Relaxed structures from a DFT study of Mo on Hf's site in HfO2 (P21/c)

They can include metastable forms and reference structures, such as a clean host or a free molecule. Learned potentials proposed many of the starting structures, and made any amorphous part.

A periodic cell (Hf23MoO48, charge +2), relaxed in r2SCAN:
72
Lattice="5.9776 -5.1817 -5.2301 5.9776 5.1817 -5.2301 3.3847 0 10.4407" pbc="T T T"
O 8.508 0.89 -7.05
Hf 10.182 -0.258 -6.745
Hf 7.275 -2.778 -6.359
Hf 7.335 2.352 -6.328
O 9.005 -1.75 -5.989
O 10.831 1.279 -5.384
O 6.22 -1.252 -5.122
O 11.327 -1.255 -5.112
O 6.284 4.055 -4.976
O 7.982 -3.567 -4.356
O 8.049 1.729 -4.416
Hf 9.774 2.773 -4.18
Hf 9.822 -2.361 -4.118
Hf 6.874 0.211 -3.699
Hf 12.003 0.222 -3.722
O 8.576 -0.913 -3.424
O 5.399 -3.917 -2.831
O 10.424 1.321 -2.762
O 5.307 1.336 -2.719
O 5.761 -1.36 -2.508
O 10.924 -1.345 -2.514
O 5.815 3.875 -2.494
O 7.555 -4.366 -1.886
O 2.49 0.887 -1.782
O 7.617 0.853 -1.815
O 12.734 0.888 -1.837
Hf 14.431 -0.197 -1.557
Hf 4.209 -0.202 -1.524
Hf 9.34 -0.218 -1.544
Hf 6.44 -2.776 -1.094
Hf 6.462 2.369 -1.094
O 3.042 -1.71 -0.791
O 8.167 -1.745 -0.836
O 8.167 3.463 -0.83
O 4.856 1.26 -0.103
O 9.987 1.259 -0.141
O 5.367 -1.261 0.108
O 10.471 -1.254 0.096
O 7.197 -3.481 0.754
O 7.177 1.726 0.797
O 12.306 1.711 0.772
Hf 8.895 -2.367 1.068
Hf 8.901 2.801 1.08
Mo 0.925 0.249 1.506
Hf 6.005 0.22 1.515
Hf 11.124 0.215 1.498
O 7.711 -0.878 1.798
O 12.824 -0.896 1.832
O 2.449 -0.81 1.756
O 7.733 4.314 1.8
O 9.539 -3.83 2.49
O 4.403 1.326 2.5
O 9.564 1.326 2.475
O 4.816 -1.331 2.698
O 10.038 -1.328 2.708
O 10.028 3.848 2.764
O 6.737 0.872 3.407
Hf 3.364 -0.2 3.733
Hf 8.463 -0.196 3.68
Hf 5.561 -2.806 4.123
Hf 5.598 2.383 4.15
O 7.288 -1.715 4.403
O 7.355 3.459 4.438
O 9.163 -3.934 5.124
O 4.012 1.253 5.104
O 9.135 1.29 5.098
O 4.493 -1.251 5.347
O 6.318 1.734 6.042
Hf 8.012 -2.35 6.275
Hf 8.036 2.806 6.334
Hf 5.143 0.22 6.762
O 6.85 -0.863 7.029

A periodic cell (Hf23MoO48, atomic moments summing to 1.9 μB), relaxed in r2SCAN:
72
Lattice="5.9776 -5.1817 -5.2301 5.9776 5.1817 -5.2301 3.3847 0 10.4407" pbc="T T T"
O 8.475 0.867 -7.031
Hf 10.196 -0.217 -6.758
Hf 7.311 -2.823 -6.297
Hf 7.304 2.38 -6.316
O 9.02 -1.734 -6.034
O 10.841 1.262 -5.349
O 6.218 -1.258 -5.107
O 11.331 -1.254 -5.12
O 6.243 3.935 -5.115
O 8.038 -3.469 -4.418
O 8.042 1.725 -4.423
Hf 9.75 2.814 -4.152
Hf 9.748 -2.384 -4.144
Hf 6.871 0.219 -3.704
Hf 11.983 0.214 -3.709
O 8.591 -0.862 -3.426
O 5.288 -3.855 -2.723
O 5.305 1.346 -2.734
O 10.418 1.34 -2.741
O 5.786 -1.334 -2.5
O 10.902 -1.336 -2.503
O 5.801 3.858 -2.511
O 7.601 -4.298 -1.876
O 2.505 0.867 -1.813
O 7.615 0.873 -1.812
O 12.736 0.874 -1.821
Hf 4.218 -0.211 -1.529
Hf 9.332 -0.216 -1.536
Hf 14.454 -0.22 -1.537
Hf 6.431 -2.798 -1.095
Hf 6.44 2.38 -1.094
O 3.056 -1.73 -0.816
O 8.159 -1.725 -0.816
O 8.155 3.477 -0.82
O 4.876 1.256 -0.123
O 9.982 1.257 -0.13
O 5.361 -1.256 0.113
O 10.467 -1.257 0.108
O 7.193 -3.481 0.775
O 7.186 1.724 0.795
O 12.289 1.724 0.795
Hf 8.9 -2.376 1.079
Hf 8.904 2.813 1.073
Hf 6.011 0.221 1.515
Hf 11.12 0.214 1.519
Mo 0.875 0.222 1.557
O 7.719 -0.878 1.798
O 12.832 -0.874 1.8
O 2.568 -0.848 1.779
O 7.724 4.306 1.804
O 9.548 -3.849 2.499
O 4.439 1.335 2.49
O 9.548 1.336 2.482
O 4.894 -1.33 2.717
O 10.036 -1.34 2.724
O 10.04 3.846 2.712
O 6.75 0.867 3.41
Hf 3.353 -0.207 3.679
Hf 8.472 -0.22 3.69
Hf 5.575 -2.809 4.133
Hf 5.581 2.375 4.135
O 7.301 -1.732 4.408
O 7.302 3.463 4.412
O 9.127 -3.952 5.148
O 4.001 1.255 5.098
O 9.119 1.259 5.095
O 4.495 -1.251 5.328
O 6.32 1.728 6.021
Hf 8.04 -2.38 6.306
Hf 8.049 2.83 6.302
Hf 5.15 0.221 6.74
O 6.864 -0.867 7.016

A periodic cell (Hf23MoO48, charge -2, atomic moments summing to 1.9 μB), relaxed in r2SCAN:
72
Lattice="5.9776 -5.1817 -5.2301 5.9776 5.1817 -5.2301 3.3847 0 10.4407" pbc="T T T"
O 8.416 0.83 -7.005
Hf 10.223 -0.21 -6.783
Hf 7.306 -2.841 -6.304
Hf 7.287 2.403 -6.315
O 9.021 -1.732 -6.054
O 10.839 1.25 -5.315
O 6.184 3.94 -5.183
O 11.346 -1.253 -5.127
O 6.235 -1.231 -5.125
O 8.052 -3.439 -4.453
O 8.015 1.764 -4.409
Hf 9.715 -2.383 -4.182
Hf 9.756 2.826 -4.148
Hf 6.864 0.225 -3.719
Hf 11.969 0.225 -3.719
Mo 6.865 -4.947 -3.475
O 8.599 -0.833 -3.442
O 5.291 1.323 -2.756
O 10.396 1.347 -2.729
O 5.079 -3.793 -2.631
O 5.808 -1.307 -2.514
O 10.893 -1.323 -2.506
O 5.783 3.771 -2.5
O 2.506 0.855 -1.84
O 7.604 0.86 -1.812
O 12.708 0.868 -1.835
O 7.626 -4.315 -1.671
Hf 4.216 -0.23 -1.555
Hf 9.327 -0.214 -1.54
Hf 14.466 -0.191 -1.549
Hf 6.408 -2.807 -1.119
Hf 6.424 2.364 -1.103
O 3.054 -1.74 -0.828
O 8.158 -1.72 -0.829
O 8.16 3.44 -0.83
O 4.878 1.246 -0.143
O 9.973 1.258 -0.128
O 5.365 -1.253 0.091
O 10.467 -1.248 0.106
O 7.164 -3.432 0.821
O 7.179 1.723 0.799
O 12.283 1.719 0.789
Hf 8.894 -2.379 1.063
Hf 8.892 2.818 1.064
Hf 5.997 0.219 1.507
Hf 11.117 0.224 1.531
O 7.728 -0.857 1.782
O 12.828 -0.868 1.785
O 2.686 -0.843 1.798
O 7.72 4.319 1.778
O 9.575 -3.87 2.42
O 4.442 1.342 2.477
O 9.529 1.347 2.474
O 4.975 -1.339 2.714
O 10.015 -1.35 2.711
O 10.048 3.847 2.679
O 6.754 0.886 3.392
Hf 3.363 -0.226 3.671
Hf 8.467 -0.223 3.684
Hf 5.586 -2.812 4.135
Hf 5.578 2.386 4.116
O 7.263 -1.681 4.408
O 7.268 3.492 4.392
O 8.995 -3.802 4.934
O 4.025 1.263 5.077
O 9.106 1.263 5.081
O 4.486 -1.252 5.312
O 6.336 1.731 5.997
Hf 8.098 -2.425 6.287
Hf 8.067 2.855 6.274
Hf 5.176 0.217 6.708
O 6.879 -0.881 7.001

A periodic cell (Hf23MoO48, charge -4), relaxed in r2SCAN:
72
Lattice="5.9776 -5.1817 -5.2301 5.9776 5.1817 -5.2301 3.3847 0 10.4407" pbc="T T T"
O 8.424 0.813 -6.996
Hf 10.332 -0.183 -6.775
Hf 7.334 -2.869 -6.312
Hf 7.29 2.393 -6.307
O 9.051 -1.759 -6.038
O 10.791 1.243 -5.246
O 6.159 3.902 -5.202
O 11.344 -1.308 -5.074
O 6.249 -1.237 -5.137
O 7.985 -3.462 -4.471
O 8.013 1.757 -4.417
Hf 9.662 -2.42 -4.136
Hf 9.756 2.839 -4.141
Hf 6.862 0.228 -3.714
Hf 11.958 0.216 -3.732
O 8.586 -0.842 -3.418
Mo 6.881 -4.823 -3.086
O 5.283 1.31 -2.751
O 10.396 1.363 -2.711
O 4.947 -3.704 -2.616
O 5.843 -1.295 -2.532
O 10.864 -1.32 -2.471
O 5.838 3.727 -2.505
O 8.173 -3.602 -1.975
O 2.524 0.831 -1.851
O 7.626 0.917 -1.85
O 12.718 0.91 -1.875
Hf 4.241 -0.272 -1.555
Hf 9.321 -0.205 -1.511
Hf 14.465 -0.198 -1.539
Hf 6.471 -2.911 -1.199
Hf 6.414 2.348 -1.076
O 3.044 -1.751 -0.84
O 8.144 3.446 -0.774
O 8.095 -1.516 -0.667
O 4.875 1.215 -0.152
O 9.982 1.252 -0.116
O 5.343 -1.276 0.095
O 10.497 -1.26 0.131
O 7.252 -3.566 0.705
O 7.225 1.647 0.779
O 12.292 1.697 0.763
Hf 8.916 -2.384 1.043
Hf 8.903 2.816 1.07
Hf 6.016 0.173 1.504
Hf 11.158 0.214 1.552
O 2.644 -0.835 1.745
O 12.865 -0.876 1.806
O 7.693 4.267 1.821
O 7.699 -0.963 1.875
O 9.588 -3.899 2.408
O 4.574 1.339 2.422
O 9.545 1.324 2.478
O 10.034 -1.372 2.707
O 4.943 -1.318 2.718
O 10.048 3.838 2.685
O 6.818 0.897 3.389
Hf 3.175 -0.149 3.58
Hf 8.485 -0.252 3.696
Hf 5.555 -2.781 4.131
Hf 5.59 2.355 4.106
O 7.24 -1.66 4.436
O 7.23 3.522 4.418
O 8.978 -3.789 4.895
O 9.109 1.242 5.093
O 4.075 1.269 5.087
O 4.492 -1.285 5.35
O 6.373 1.703 5.991
Hf 8.11 -2.433 6.269
Hf 8.086 2.853 6.272
Hf 5.182 0.199 6.689
O 6.886 -0.905 7.003

A periodic cell (Hf23MoO48, charge -3, atomic moments summing to 1 μB), relaxed in r2SCAN:
72
Lattice="5.9776 -5.1817 -5.2301 5.9776 5.1817 -5.2301 3.3847 0 10.4407" pbc="T T T"
O 8.383 0.806 -6.997
Hf 10.247 -0.184 -6.787
Hf 7.314 -2.847 -6.28
Hf 7.278 2.403 -6.313
O 9.04 -1.753 -6.049
O 10.803 1.252 -5.297
O 6.159 3.893 -5.221
O 11.355 -1.257 -5.117
O 6.242 -1.236 -5.143
O 8.016 -3.393 -4.383
O 8.007 1.771 -4.413
Hf 9.72 -2.383 -4.165
Hf 9.747 2.847 -4.161
Hf 6.86 0.225 -3.723
Hf 11.962 0.23 -3.722
O 8.605 -0.814 -3.451
Mo 6.813 -4.78 -3.201
O 5.291 1.339 -2.753
O 4.878 -3.713 -2.659
O 10.394 1.356 -2.727
O 5.819 -1.289 -2.546
O 10.876 -1.333 -2.504
O 5.793 3.79 -2.514
O 2.509 0.852 -1.826
O 7.602 0.882 -1.824
O 12.71 0.857 -1.832
O 7.932 -4.142 -1.611
Hf 4.235 -0.245 -1.559
Hf 9.311 -0.222 -1.534
Hf 14.478 -0.202 -1.544
Hf 6.411 -2.919 -1.218
Hf 6.422 2.377 -1.107
O 3.037 -1.735 -0.841
O 8.138 -1.676 -0.809
O 8.155 3.462 -0.827
O 4.876 1.256 -0.152
O 9.956 1.256 -0.135
O 10.473 -1.25 0.106
O 5.331 -1.239 0.07
O 7.161 -3.464 0.811
O 7.19 1.72 0.782
O 12.254 1.724 0.766
Hf 8.884 -2.392 1.034
Hf 8.898 2.824 1.056
Hf 6.015 0.206 1.478
Hf 11.121 0.218 1.531
O 7.743 -0.864 1.773
O 12.828 -0.87 1.781
O 2.663 -0.837 1.816
O 7.715 4.304 1.788
O 9.566 -3.879 2.431
O 4.497 1.332 2.452
O 9.52 1.345 2.467
O 10.019 -1.372 2.705
O 5.023 -1.349 2.681
O 10.056 3.844 2.659
O 6.774 0.879 3.384
Hf 3.408 -0.248 3.645
Hf 8.48 -0.232 3.672
Hf 5.58 -2.825 4.118
Hf 5.59 2.374 4.113
O 7.267 -1.693 4.383
O 7.244 3.502 4.391
O 9.012 -3.829 4.965
O 9.1 1.24 5.083
O 4.086 1.26 5.104
O 4.503 -1.262 5.304
O 6.365 1.724 5.999
Hf 8.08 -2.41 6.264
Hf 8.078 2.864 6.265
Hf 5.177 0.227 6.713
O 6.875 -0.873 6.992

A periodic cell (Hf23MoO48, charge -1, atomic moments summing to 2.8 μB), relaxed in r2SCAN:
72
Lattice="5.9776 -5.1817 -5.2301 5.9776 5.1817 -5.2301 3.3847 0 10.4407" pbc="T T T"
O 8.451 0.855 -7.015
Hf 10.188 -0.214 -6.759
Hf 7.286 -2.842 -6.302
Hf 7.293 2.403 -6.31
O 9.012 -1.732 -6.032
O 10.849 1.244 -5.343
O 6.2 3.949 -5.154
O 11.324 -1.267 -5.114
O 6.221 -1.228 -5.111
O 8.012 -3.462 -4.426
O 8.034 1.744 -4.415
Hf 9.713 -2.397 -4.154
Hf 9.783 2.793 -4.153
Hf 6.866 0.227 -3.708
Hf 11.977 0.205 -3.712
O 8.588 -0.855 -3.428
O 5.244 -3.841 -2.701
O 5.299 1.332 -2.739
O 10.404 1.331 -2.738
O 5.805 -1.334 -2.505
O 10.891 -1.336 -2.502
O 5.775 3.807 -2.477
O 7.665 -4.277 -1.755
O 2.504 0.858 -1.82
O 7.61 0.866 -1.807
O 12.707 0.863 -1.831
Hf 4.216 -0.227 -1.541
Hf 9.33 -0.215 -1.534
Hf 14.459 -0.186 -1.538
Hf 6.433 -2.807 -1.101
Hf 6.43 2.362 -1.083
O 3.063 -1.743 -0.823
O 8.158 -1.715 -0.811
O 8.154 3.463 -0.818
O 4.869 1.242 -0.125
O 9.975 1.259 -0.126
O 5.373 -1.264 0.103
O 10.468 -1.251 0.112
O 7.172 -3.453 0.808
O 7.183 1.72 0.802
O 12.282 1.724 0.802
Hf 8.9 -2.376 1.074
Hf 8.898 2.814 1.076
Hf 6.006 0.213 1.516
Hf 11.112 0.219 1.526
Mo 0.959 0.128 1.698
O 2.712 -0.886 1.808
O 7.729 -0.866 1.797
O 12.824 -0.872 1.804
O 7.72 4.311 1.793
O 9.573 -3.866 2.434
O 4.446 1.328 2.484
O 9.543 1.342 2.484
O 4.973 -1.344 2.728
O 10.023 -1.344 2.723
O 10.045 3.849 2.698
O 6.758 0.887 3.399
Hf 3.388 -0.227 3.697
Hf 8.467 -0.219 3.696
Hf 5.587 -2.815 4.138
Hf 5.584 2.383 4.126
O 7.258 -1.68 4.42
O 7.28 3.488 4.408
O 8.987 -3.793 4.944
O 4.028 1.261 5.088
O 9.114 1.272 5.092
O 4.488 -1.255 5.329
O 6.336 1.729 6.01
Hf 8.069 -2.412 6.289
Hf 8.053 2.846 6.285
Hf 5.172 0.217 6.726
O 6.877 -0.877 7.015

A periodic cell (Hf23MoO48, charge +1, atomic moments summing to 0.9 μB), relaxed in r2SCAN:
72
Lattice="5.9776 -5.1817 -5.2301 5.9776 5.1817 -5.2301 3.3847 0 10.4407" pbc="T T T"
O 8.499 0.884 -7.049
Hf 10.19 -0.238 -6.754
Hf 7.292 -2.796 -6.341
Hf 7.318 2.37 -6.315
O 9.013 -1.741 -6.005
O 10.842 1.266 -5.367
O 6.22 -1.26 -5.115
O 11.329 -1.258 -5.108
O 6.292 3.972 -5.044
O 7.992 -3.517 -4.394
O 8.062 1.693 -4.431
Hf 9.754 2.792 -4.162
Hf 9.799 -2.368 -4.125
Hf 6.873 0.21 -3.702
Hf 12 0.217 -3.711
O 8.577 -0.912 -3.415
O 5.364 -3.894 -2.775
O 10.426 1.326 -2.751
O 5.311 1.338 -2.727
O 5.773 -1.353 -2.501
O 10.915 -1.344 -2.506
O 5.803 3.865 -2.494
O 7.586 -4.33 -1.886
O 2.502 0.879 -1.795
O 7.622 0.865 -1.817
O 12.743 0.88 -1.825
Hf 4.217 -0.21 -1.527
Hf 9.338 -0.221 -1.536
Hf 14.454 -0.214 -1.536
Hf 6.434 -2.788 -1.088
Hf 6.452 2.373 -1.094
O 3.053 -1.72 -0.8
O 8.162 -1.734 -0.82
O 8.159 3.473 -0.817
O 4.863 1.258 -0.112
O 9.988 1.256 -0.134
O 5.364 -1.26 0.115
O 10.471 -1.258 0.103
O 7.202 -3.487 0.763
O 7.183 1.721 0.795
O 12.303 1.714 0.781
Hf 8.9 -2.371 1.073
Hf 8.904 2.808 1.08
Hf 6.011 0.22 1.516
Hf 11.125 0.217 1.511
Mo 0.929 0.261 1.532
O 2.491 -0.87 1.78
O 7.713 -0.883 1.803
O 12.827 -0.887 1.816
O 7.731 4.306 1.81
O 9.549 -3.838 2.494
O 4.422 1.327 2.493
O 9.556 1.332 2.482
O 4.854 -1.334 2.709
O 10.036 -1.33 2.717
O 10.038 3.848 2.738
O 6.745 0.868 3.408
Hf 3.363 -0.212 3.707
Hf 8.468 -0.207 3.688
Hf 5.572 -2.812 4.129
Hf 5.595 2.376 4.148
O 7.297 -1.725 4.409
O 7.334 3.461 4.429
O 9.156 -3.945 5.138
O 4.008 1.252 5.099
O 9.129 1.271 5.099
O 4.496 -1.253 5.339
O 6.326 1.73 6.033
Hf 8.026 -2.369 6.291
Hf 8.059 2.828 6.322
Hf 5.152 0.222 6.749
O 6.858 -0.87 7.025

A periodic cell (Hf23MoO48, charge -2, atomic moments summing to 1.9 μB), relaxed in r2SCAN:
72
Lattice="5.9776 -5.1817 -5.2301 5.9776 5.1817 -5.2301 3.3847 0 10.4407" pbc="T T T"
O 8.42 0.829 -6.995
Hf 10.177 -0.208 -6.751
Hf 7.272 -2.848 -6.279
Hf 7.287 2.416 -6.296
O 9.005 -1.742 -6.024
O 10.838 1.231 -5.325
O 11.317 -1.258 -5.095
O 6.217 -1.227 -5.107
O 6.198 3.945 -5.137
O 8.001 -3.44 -4.373
O 8.035 1.735 -4.414
Hf 9.81 2.766 -4.159
Hf 9.712 -2.384 -4.142
Hf 6.856 0.235 -3.708
Hf 11.978 0.213 -3.685
O 8.583 -0.842 -3.42
O 5.183 -3.822 -2.672
O 5.285 1.34 -2.734
O 10.388 1.323 -2.711
O 5.79 -1.315 -2.521
O 10.875 -1.345 -2.485
O 5.763 3.809 -2.446
O 2.476 0.848 -1.806
O 12.682 0.845 -1.788
O 7.587 0.859 -1.799
Hf 4.188 -0.221 -1.551
O 7.628 -4.19 -1.543
Hf 9.318 -0.215 -1.515
Hf 14.454 -0.187 -1.51
Hf 6.375 -2.762 -1.083
Hf 6.406 2.353 -1.071
O 3.09 -1.791 -0.877
O 8.133 -1.685 -0.787
O 8.14 3.424 -0.836
O 4.847 1.244 -0.12
O 9.955 1.254 -0.11
O 5.362 -1.24 0.094
O 10.461 -1.246 0.124
O 7.162 1.732 0.816
O 12.261 1.733 0.82
O 7.109 -3.385 0.896
Hf 8.882 -2.388 1.078
Hf 8.892 2.823 1.074
Hf 5.994 0.206 1.534
Hf 11.1 0.221 1.538
O 2.751 -0.914 1.66
O 12.816 -0.867 1.81
O 7.747 -0.83 1.796
O 7.717 4.326 1.798
Mo 1.027 0.159 1.875
O 9.553 -3.872 2.445
O 4.419 1.328 2.479
O 9.535 1.354 2.492
O 5.018 -1.355 2.704
O 10.014 -1.357 2.734
O 10.034 3.854 2.707
O 6.748 0.887 3.41
Hf 3.231 -0.226 3.557
Hf 8.46 -0.218 3.7
Hf 5.56 -2.79 4.146
Hf 5.558 2.361 4.149
O 7.256 -1.685 4.418
O 7.266 3.484 4.42
O 8.972 -3.78 4.948
O 4.021 1.266 5.103
O 9.104 1.269 5.101
O 4.472 -1.278 5.338
O 6.332 1.73 6.024
Hf 8.058 -2.418 6.297
Hf 8.057 2.863 6.288
Hf 5.136 0.214 6.703
O 6.865 -0.859 6.996

A periodic cell (Hf23MoO48, charge -3, atomic moments summing to 1 μB), relaxed in r2SCAN:
72
Lattice="5.9776 -5.1817 -5.2301 5.9776 5.1817 -5.2301 3.3847 0 10.4407" pbc="T T T"
O 8.456 0.846 -7.007
Hf 10.265 -0.203 -6.745
Hf 7.31 -2.867 -6.311
Hf 7.293 2.406 -6.3
O 9.027 -1.741 -6.017
O 10.803 1.24 -5.291
O 6.178 3.931 -5.152
O 11.318 -1.302 -5.076
O 6.234 -1.227 -5.129
O 7.982 -3.488 -4.463
O 8.034 1.741 -4.424
Hf 9.792 2.806 -4.155
Hf 9.667 -2.423 -4.119
Hf 6.865 0.234 -3.714
Hf 11.97 0.201 -3.721
O 8.576 -0.854 -3.409
Mo 6.974 -4.938 -3.19
O 5.113 -3.79 -2.721
O 5.295 1.315 -2.749
O 10.407 1.345 -2.727
O 5.823 -1.33 -2.53
O 10.862 -1.334 -2.475
O 5.77 3.761 -2.482
O 8.114 -3.633 -1.993
O 12.716 0.906 -1.864
O 2.523 0.85 -1.847
O 7.625 0.918 -1.844
Hf 4.233 -0.258 -1.553
Hf 9.319 -0.209 -1.51
Hf 14.463 -0.188 -1.521
Hf 6.47 -2.898 -1.164
Hf 6.418 2.35 -1.071
O 3.062 -1.752 -0.844
O 8.127 3.474 -0.776
O 8.093 -1.536 -0.678
O 4.872 1.219 -0.144
O 9.975 1.26 -0.125
O 5.363 -1.28 0.092
O 10.488 -1.251 0.128
O 7.234 -3.553 0.713
O 7.217 1.665 0.777
O 12.281 1.713 0.774
Hf 8.917 -2.376 1.05
Hf 8.904 2.823 1.073
Hf 6.022 0.178 1.505
Hf 11.145 0.22 1.543
O 2.683 -0.888 1.732
O 12.832 -0.887 1.821
O 7.694 4.271 1.83
O 7.71 -0.943 1.866
O 9.582 -3.887 2.415
O 4.554 1.326 2.43
O 9.555 1.333 2.481
O 10.035 -1.358 2.716
O 4.959 -1.324 2.716
O 10.04 3.849 2.704
O 6.817 0.908 3.382
Hf 3.205 -0.154 3.576
Hf 8.484 -0.235 3.698
Hf 5.556 -2.781 4.129
Hf 5.593 2.355 4.111
O 7.234 -1.65 4.433
O 7.244 3.522 4.428
O 8.972 -3.768 4.903
O 4.061 1.277 5.083
O 9.116 1.262 5.092
O 4.48 -1.274 5.347
O 6.367 1.701 5.99
Hf 8.078 -2.409 6.264
Hf 8.072 2.858 6.278
Hf 5.169 0.209 6.693
O 6.871 -0.897 7.009

A periodic cell (Hf23MoO48, charge -4), relaxed in r2SCAN:
72
Lattice="5.9776 -5.1817 -5.2301 5.9776 5.1817 -5.2301 3.3847 0 10.4407" pbc="T T T"
O 8.429 0.802 -6.992
Hf 10.263 -0.202 -6.752
Hf 7.331 -2.864 -6.324
Hf 7.302 2.41 -6.306
O 9.046 -1.749 -6.08
O 10.799 1.254 -5.264
O 6.162 3.854 -5.243
O 6.27 -1.253 -5.138
O 11.326 -1.286 -5.107
O 8.054 -3.435 -4.504
O 8.014 1.786 -4.383
Hf 9.714 -2.395 -4.167
Hf 4.768 -2.453 -4.148
Hf 12.029 0.254 -3.771
Hf 6.875 0.211 -3.717
O 8.624 -0.819 -3.46
Mo 7.022 -4.711 -3.134
O 5.321 1.355 -2.757
O 10.401 1.347 -2.708
O 5.052 -3.759 -2.584
O 5.831 -1.278 -2.538
O 10.91 -1.321 -2.506
O 5.811 3.814 -2.487
O 2.534 0.836 -1.857
O 7.598 0.802 -1.785
O 12.698 0.826 -1.814
Hf 4.25 -0.245 -1.564
Hf 9.37 -0.213 -1.544
Hf 14.47 -0.209 -1.545
Hf 6.471 -2.834 -1.09
Hf 6.462 2.375 -1.101
O 7.218 -4.684 -0.974
O 3.084 -1.77 -0.869
O 8.275 3.303 -0.909
O 8.233 -1.784 -0.843
O 4.898 1.244 -0.154
O 10.004 1.234 -0.117
O 5.373 -1.233 0.065
O 10.508 -1.242 0.11
O 12.325 1.71 0.784
O 7.18 1.764 0.812
O 7.11 -3.243 1.028
Hf 8.941 2.821 1.032
Hf 8.921 -2.376 1.083
Hf 3.806 -2.33 1.094
Hf 6.004 0.212 1.511
Hf 11.159 0.233 1.528
O 2.726 -0.772 1.654
O 7.804 -0.762 1.74
O 7.773 4.348 1.734
O 12.863 -0.865 1.786
O 9.597 -3.877 2.424
O 4.495 1.357 2.461
O 9.57 1.364 2.475
O 10.039 -1.358 2.703
O 5 -1.33 2.691
O 10.071 3.857 2.683
O 6.779 0.876 3.404
Hf 3.101 -0.096 3.542
Hf 8.488 -0.225 3.675
Hf 5.579 -2.779 4.112
Hf 5.573 2.364 4.118
O 7.314 -1.714 4.365
O 7.254 3.481 4.382
O 9.029 -3.841 4.941
O 9.12 1.223 5.087
O 4.011 1.276 5.08
O 4.581 -1.32 5.382
O 6.351 1.723 5.993
Hf 8.097 2.867 6.269
Hf 5.191 0.187 6.682
O 6.924 -0.88 6.972

A periodic cell (Hf47MoO96, charge +2), relaxed in r2SCAN:
144
Lattice="-4.249 10.3634 -5.2171 -4.249 -10.3634 -5.2171 -6.8419 0 10.4537" pbc="T T T"
Mo -7.578 0.255 -8.928
O -9.07 1.265 -8.037
O -8.66 -1.301 -7.699
O -6.917 0.824 -7.083
O -6.865 -4.308 -7.01
Hf -10.273 -0.244 -6.716
Hf -8.037 -2.802 -6.28
Hf -8.04 2.403 -6.276
O -6.317 -1.712 -6.027
O -6.316 3.446 -6.021
O -9.6 1.263 -5.363
O -4.446 -9.117 -5.308
O -4.495 -3.929 -5.329
O -4.509 1.254 -5.329
O -4.479 6.479 -5.319
O -9.127 -1.258 -5.084
O -7.293 -3.454 -4.402
O -7.279 1.702 -4.429
O -7.287 6.91 -4.387
Hf -5.602 -7.531 -4.146
Hf -10.694 -2.374 -4.106
Hf -5.576 -2.381 -4.115
Hf -5.58 2.817 -4.112
Hf -5.587 7.994 -4.089
Hf -8.479 -4.959 -3.68
Hf -3.359 -4.97 -3.684
Hf -8.464 0.211 -3.684
Hf -3.363 0.219 -3.683
Hf -8.478 5.401 -3.669
Hf -3.363 5.404 -3.677
O -6.756 -6.041 -3.408
O -11.88 -0.871 -3.385
O -6.744 -0.871 -3.403
O -6.758 4.313 -3.4
O -4.916 -3.853 -2.711
O -10.043 -3.846 -2.7
O -10.036 1.33 -2.723
O -4.922 1.341 -2.713
O -4.927 6.533 -2.699
O -4.469 -6.55 -2.484
O -9.554 -1.332 -2.477
O -4.43 -1.336 -2.474
O -9.563 3.846 -2.47
O -4.442 3.86 -2.48
O -7.729 -4.306 -1.79
O -2.609 -4.316 -1.792
O -12.851 0.885 -1.767
O -7.722 0.873 -1.798
O -2.613 0.881 -1.799
O -7.734 6.055 -1.784
Hf -6.019 -5.392 -1.508
Hf -11.122 -0.207 -1.514
Hf -6.007 -0.218 -1.507
Hf -6.018 4.969 -1.501
Hf -8.894 -2.798 -1.071
Hf -3.777 -2.803 -1.063
Hf -8.896 2.369 -1.077
Hf -3.804 2.382 -1.074
Hf -8.916 7.553 -1.065
O -7.192 -6.892 -0.782
O -12.303 -1.706 -0.769
O -7.183 -1.716 -0.785
O -2.012 -1.726 -0.773
O -7.19 3.462 -0.787
O -2.061 3.455 -0.803
O -7.194 8.646 -0.78
O -10.492 -3.901 -0.088
O -5.344 -3.923 -0.101
O -10.489 1.265 -0.095
O -5.356 1.258 -0.1
O -10.479 6.432 -0.096
O -5.361 6.439 -0.094
O -9.994 -6.424 0.128
O -4.865 -6.441 0.129
O -4.864 -1.257 0.135
O -9.992 -1.248 0.135
O -9.993 3.926 0.146
O -4.874 3.924 0.131
O -8.162 -8.649 0.822
O -8.16 -3.464 0.819
O -13.279 -3.431 0.846
O -8.171 1.722 0.822
O -3.032 1.709 0.808
O -8.165 6.91 0.827
O -13.335 1.612 0.897
Hf -6.447 -7.558 1.097
Hf -11.538 -2.411 1.074
Hf -6.443 -2.372 1.105
Hf -11.499 2.834 1.126
Hf -6.446 2.807 1.103
Hf -9.326 -4.963 1.539
Hf -9.336 0.219 1.537
Hf -4.227 0.219 1.544
Hf -9.327 5.41 1.541
O -7.631 -6.07 1.841
O -7.638 -0.879 1.83
O -2.511 -0.88 1.838
O -12.892 -0.806 1.787
O -12.75 4.267 1.847
O -7.618 4.316 1.825
O -10.9 -3.851 2.51
O -5.804 -3.851 2.514
O -10.947 1.327 2.51
O -5.794 1.331 2.512
O -10.905 6.507 2.515
O -10.424 -6.518 2.735
O -10.527 -1.331 2.722
O -10.417 3.843 2.741
O -5.307 3.847 2.74
O -5.317 -1.332 2.751
O -10.435 9.03 2.794
O -8.604 -4.324 3.442
O -8.624 0.859 3.434
O -3.453 0.893 3.415
O -8.591 6.06 3.439
Hf -11.994 -5.388 3.71
Hf -6.887 -5.406 3.718
Hf -6.888 -0.216 3.717
Hf -11.983 4.976 3.724
Hf -6.867 4.963 3.707
Hf -11.979 -0.207 3.757
Hf -9.792 -7.96 4.102
Hf -4.655 2.374 4.149
Hf -9.744 7.541 4.148
Hf -9.774 -2.813 4.155
Hf -9.767 2.378 4.16
O -8.069 -1.723 4.435
O -8.056 3.462 4.424
O -8.074 -6.929 4.483
O -6.23 1.258 5.121
O -10.843 -6.45 5.356
O -10.852 -1.252 5.358
O -5.757 -1.258 5.37
O -10.865 3.941 5.357
O -10.79 9.237 5.487
O -9.03 -3.474 6.044
O -9.04 1.728 6.043
Hf -7.315 -2.382 6.328
Hf -7.318 2.814 6.307
Hf -5.09 0.217 6.764
O -8.484 -0.868 7.048
O -8.483 4.326 7.036
O -6.668 1.345 7.733
Hf -7.76 -0.2 8.917
